Relaxed structures: SrAg4PSb

One point defect at a time was put into SrAg4PSb: Ag-on-Sr antisite; Sb vacancy. The perfect cell has 28 atoms. Its lattice was held, and the atoms relaxed.

A neutral Ag-on-Sr antisite in SrAg4PSb (R3m), 28-atom cell, relaxed in PBEsol (VASP) (doubtful: the result may have an error that comes from the set-up or the analysis):
{"group": "R3m", "cell": {"a": 9.098, "c": 24.391}, "sites": [["Ag", "3a", 0, 0, 0.0249], ["Ag", "3a", 0, 0, 0.1471], ["Ag", "3a", 0, 0, 0.4387], ["Ag", "3a", 0, 0, 0.5626], ["Ag", "3a", 0, 0, 0.9058], ["Ag", "9b", 0.1733, 0.3467, 0.887], ["Ag", "9b", 0.1781, 0.3562, 0.1763], ["Ag", "9b", 0.1793, 0.3585, 0.755], ["Ag", "9b", 0.2111, 0.4222, 0.4798], ["P", "3a", 0, 0, 0.7427], ["P", "9b", 0.1667, 0.3334, 0.0755], ["Sb", "3a", 0, 0, 0.259], ["Sb", "9b", 0.0046, 0.5023, 0.2574], ["Sr", "9b", 0.0049, 0.5024, 0.0088]]}

A neutral Sb vacancy in SrAg4PSb (R3m), 28-atom cell, relaxed in PBEsol (VASP) (doubtful: the result may have an error that comes from the set-up or the analysis):
{"group": "R3m", "cell": {"a": 9.098, "c": 24.391}, "sites": [["Ag", "3a", 0, 0, 0.0684], ["Ag", "3a", 0, 0, 0.3599], ["Ag", "3a", 0, 0, 0.6816], ["Ag", "3a", 0, 0, 0.9335], ["Ag", "9b", 0.1749, 0.3497, 0.3942], ["Ag", "9b", 0.1762, 0.3524, 0.6793], ["Ag", "9b", 0.1803, 0.3605, 0.9698], ["Ag", "9b", 0.1898, 0.3796, 0.2696], ["P", "3a", 0, 0, 0.252], ["P", "9b", 0.1695, 0.339, 0.5746], ["Sb", "9b", 0.1681, 0.3362, 0.0868], ["Sr", "3a", 0, 0, 0.5058], ["Sr", "9b", 0.1696, 0.3392, 0.8394]]}
